Relaxed structures: CoCN2

Biaxial strain was applied to CoCN2 in the (0001) plane. Positive strain is tensile. The atoms and the rest of the lattice relaxed, so that the only stress is the imposed one.

CoCN2 (P63/mmc), relaxed in optB86b-vdW (VASP):
{"group": "P6_3/mmc", "cell": {"a": 2.964, "c": 9.213}, "sites": [["C", "2c", "1/3", "2/3", 0.25], ["Co", "2a", 0, 0, 0], ["N", "4f", "1/3", "2/3", 0.1151]]}

CoCN2 (P63/mmc), relaxed in r2SCAN+rVV10 (our DFT code):
{"group": "P6_3/mmc", "cell": {"a": 2.971, "c": 9.152}, "sites": [["C", "2c", "1/3", "2/3", 0.25], ["Co", "2a", 0, 0, 0], ["N", "4f", "1/3", "2/3", 0.1153]]}

CoCN2 (P63/mmc), relaxed in rMS-RPBEl (VASP):
{"group": "P6_3/mmc", "cell": {"a": 3.027, "c": 9.178}, "sites": [["C", "2c", "1/3", "2/3", 0.25], ["Co", "2a", 0, 0, 0], ["N", "4f", "1/3", "2/3", 0.1146]]}

CoCN2 (P63/mmc), -1% biaxial strain in the (0001) plane, relaxed in r2SCAN (our DFT code):
{"group": "P6_3/mmc", "cell": {"a": 2.958, "c": 9.189}, "sites": [["C", "2c", "1/3", "2/3", 0.25], ["Co", "2a", 0, 0, 0], ["N", "4f", "1/3", "2/3", 0.1159]]}

CoCN2 (P63/mmc), -1% biaxial strain in the (0001) plane, relaxed in PBEsol (our DFT code):
{"group": "P6_3/mmc", "cell": {"a": 2.908, "c": 9.211}, "sites": [["C", "2c", "1/3", "2/3", 0.25], ["Co", "2a", 0, 0, 0], ["N", "4f", "1/3", "2/3", 0.1152]]}

CoCN2 (P63/mmc), -1% biaxial strain in the (0001) plane, relaxed in optB86b-vdW (VASP):
{"group": "P6_3/mmc", "cell": {"a": 2.933, "c": 9.266}, "sites": [["C", "2c", "1/3", "2/3", 0.25], ["Co", "2a", 0, 0, 0], ["N", "4f", "1/3", "2/3", 0.1159]]}

CoCN2 (P63/mmc), -1% biaxial strain in the (0001) plane, relaxed in r2SCAN+rVV10 (our DFT code):
{"group": "P6_3/mmc", "cell": {"a": 2.94, "c": 9.196}, "sites": [["C", "2c", "1/3", "2/3", 0.25], ["Co", "2a", 0, 0, 0], ["N", "4f", "1/3", "2/3", 0.116]]}

CoCN2 (P63/mmc), -1% biaxial strain in the (0001) plane, relaxed in rMS-RPBEl (VASP):
{"group": "P6_3/mmc", "cell": {"a": 2.998, "c": 9.217}, "sites": [["C", "2c", "1/3", "2/3", 0.25], ["Co", "2a", 0, 0, 0], ["N", "4f", "1/3", "2/3", 0.1152]]}

CoCN2 (P63/mmc), -1% biaxial strain in the (0001) plane, relaxed in HSE06 (our DFT code):
{"group": "P6_3/mmc", "cell": {"a": 2.97, "c": 9.112}, "sites": [["C", "2c", "1/3", "2/3", 0.25], ["Co", "2a", 0, 0, 0], ["N", "4f", "1/3", "2/3", 0.1153]]}

CoCN2 (P63/mmc), -2% biaxial strain in the (0001) plane, relaxed in r2SCAN (our DFT code):
{"group": "P6_3/mmc", "cell": {"a": 2.928, "c": 9.232}, "sites": [["C", "2c", "1/3", "2/3", 0.25], ["Co", "2a", 0, 0, 0], ["N", "4f", "1/3", "2/3", 0.1166]]}

CoCN2 (P63/mmc), -2% biaxial strain in the (0001) plane, relaxed in PBEsol (our DFT code):
{"group": "P6_3/mmc", "cell": {"a": 2.879, "c": 9.266}, "sites": [["C", "2c", "1/3", "2/3", 0.25], ["Co", "2a", 0, 0, 0], ["N", "4f", "1/3", "2/3", 0.116]]}

CoCN2 (P63/mmc), -2% biaxial strain in the (0001) plane, relaxed in optB86b-vdW (VASP):
{"group": "P6_3/mmc", "cell": {"a": 2.904, "c": 9.317}, "sites": [["C", "2c", "1/3", "2/3", 0.25], ["Co", "2a", 0, 0, 0], ["N", "4f", "1/3", "2/3", 0.1166]]}

CoCN2 (P63/mmc), -2% biaxial strain in the (0001) plane, relaxed in r2SCAN+rVV10 (our DFT code):
{"group": "P6_3/mmc", "cell": {"a": 2.91, "c": 9.241}, "sites": [["C", "2c", "1/3", "2/3", 0.25], ["Co", "2a", 0, 0, 0], ["N", "4f", "1/3", "2/3", 0.1167]]}

CoCN2 (P63/mmc), -2% biaxial strain in the (0001) plane, relaxed in rMS-RPBEl (VASP):
{"group": "P6_3/mmc", "cell": {"a": 2.968, "c": 9.26}, "sites": [["C", "2c", "1/3", "2/3", 0.25], ["Co", "2a", 0, 0, 0], ["N", "4f", "1/3", "2/3", 0.1159]]}

CoCN2 (P63/mmc), -2% biaxial strain in the (0001) plane, relaxed in HSE06 (our DFT code):
{"group": "P6_3/mmc", "cell": {"a": 2.94, "c": 9.151}, "sites": [["C", "2c", "1/3", "2/3", 0.25], ["Co", "2a", 0, 0, 0], ["N", "4f", "1/3", "2/3", 0.1159]]}

CoCN2 (P63/mmc), -3% biaxial strain in the (0001) plane, relaxed in r2SCAN (our DFT code):
{"group": "P6_3/mmc", "cell": {"a": 2.898, "c": 9.277}, "sites": [["C", "2c", "1/3", "2/3", 0.25], ["Co", "2a", 0, 0, 0], ["N", "4f", "1/3", "2/3", 0.1172]]}

CoCN2 (P63/mmc), -3% biaxial strain in the (0001) plane, relaxed in PBEsol (our DFT code):
{"group": "P6_3/mmc", "cell": {"a": 2.85, "c": 9.322}, "sites": [["C", "2c", "1/3", "2/3", 0.25], ["Co", "2a", 0, 0, 0], ["N", "4f", "1/3", "2/3", 0.1168]]}

CoCN2 (P63/mmc), -3% biaxial strain in the (0001) plane, relaxed in optB86b-vdW (VASP):
{"group": "P6_3/mmc", "cell": {"a": 2.874, "c": 9.37}, "sites": [["C", "2c", "1/3", "2/3", 0.25], ["Co", "2a", 0, 0, 0], ["N", "4f", "1/3", "2/3", 0.1174]]}

CoCN2 (P63/mmc), -3% biaxial strain in the (0001) plane, relaxed in r2SCAN+rVV10 (our DFT code):
{"group": "P6_3/mmc", "cell": {"a": 2.881, "c": 9.286}, "sites": [["C", "2c", "1/3", "2/3", 0.25], ["Co", "2a", 0, 0, 0], ["N", "4f", "1/3", "2/3", 0.1174]]}

CoCN2 (P63/mmc), -3% biaxial strain in the (0001) plane, relaxed in rMS-RPBEl (VASP):
{"group": "P6_3/mmc", "cell": {"a": 2.937, "c": 9.304}, "sites": [["C", "2c", "1/3", "2/3", 0.25], ["Co", "2a", 0, 0, 0], ["N", "4f", "1/3", "2/3", 0.1165]]}

CoCN2 (P63/mmc), -3% biaxial strain in the (0001) plane, relaxed in HSE06 (our DFT code):
{"group": "P6_3/mmc", "cell": {"a": 2.91, "c": 9.191}, "sites": [["C", "2c", "1/3", "2/3", 0.25], ["Co", "2a", 0, 0, 0], ["N", "4f", "1/3", "2/3", 0.1165]]}

CoCN2 (P63/mmc), -3% biaxial strain in the (0001) plane, relaxed in LDA (CP2K):
{"group": "P6_3/mmc", "cell": {"a": 2.815, "c": 9.283}, "sites": [["C", "2c", "1/3", "2/3", 0.25], ["Co", "2a", 0, 0, 0], ["N", "4f", "1/3", "2/3", 0.1167]]}

CoCN2 (P63/mmc), -3% biaxial strain in the (0001) plane, other dimensions held, relaxed in r2SCAN (our DFT code):
{"group": "P6_3/mmc", "cell": {"a": 2.898, "c": 9.147}, "sites": [["C", "2c", "1/3", "2/3", 0.25], ["Co", "2a", 0, 0, 0], ["N", "4f", "1/3", "2/3", 0.1158]]}

CoCN2 (P63/mmc), -3% biaxial strain in the (0001) plane, other dimensions held, relaxed in PBEsol (our DFT code):
{"group": "P6_3/mmc", "cell": {"a": 2.85, "c": 9.157}, "sites": [["C", "2c", "1/3", "2/3", 0.25], ["Co", "2a", 0, 0, 0], ["N", "4f", "1/3", "2/3", 0.115]]}

CoCN2 (P63/mmc), -3% biaxial strain in the (0001) plane, other dimensions held, relaxed in optB86b-vdW (VASP):
{"group": "P6_3/mmc", "cell": {"a": 2.874, "c": 9.215}, "sites": [["C", "2c", "1/3", "2/3", 0.25], ["Co", "2a", 0, 0, 0], ["N", "4f", "1/3", "2/3", 0.1157]]}

CoCN2 (P63/mmc), -3% biaxial strain in the (0001) plane, other dimensions held, relaxed in r2SCAN+rVV10 (our DFT code):
{"group": "P6_3/mmc", "cell": {"a": 2.881, "c": 9.152}, "sites": [["C", "2c", "1/3", "2/3", 0.25], ["Co", "2a", 0, 0, 0], ["N", "4f", "1/3", "2/3", 0.1159]]}

CoCN2 (P63/mmc), -3% biaxial strain in the (0001) plane, other dimensions held, relaxed in rMS-RPBEl (VASP):
{"group": "P6_3/mmc", "cell": {"a": 2.937, "c": 9.181}, "sites": [["C", "2c", "1/3", "2/3", 0.25], ["Co", "2a", 0, 0, 0], ["N", "4f", "1/3", "2/3", 0.1151]]}

CoCN2 (P63/mmc), -3% biaxial strain in the (0001) plane, other dimensions held, relaxed in HSE06 (our DFT code):
{"group": "P6_3/mmc", "cell": {"a": 2.91, "c": 9.074}, "sites": [["C", "2c", "1/3", "2/3", 0.25], ["Co", "2a", 0, 0, 0], ["N", "4f", "1/3", "2/3", 0.1152]]}
